Relaxed structures: GeSe

In GeSe at 2 GPa, every Se atom was replaced by S or Te. Each began in the structure of GeSe, and the atoms and the lattice relaxed at 2 GPa within its symmetry.

GeS (Fm-3m), at 2 GPa, relaxed in PBEsol (GPAW):
{"group": "Fm-3m", "cell": {"a": 5.284}, "sites": [["Ge", "4a", 0, 0, 0], ["S", "4b", 0, 0, 0.5]]}

GeTe (Fm-3m), at 2 GPa, relaxed in PBEsol (GPAW):
{"group": "Fm-3m", "cell": {"a": 5.832}, "sites": [["Ge", "4a", 0, 0, 0], ["Te", "4b", 0, 0, 0.5]]}
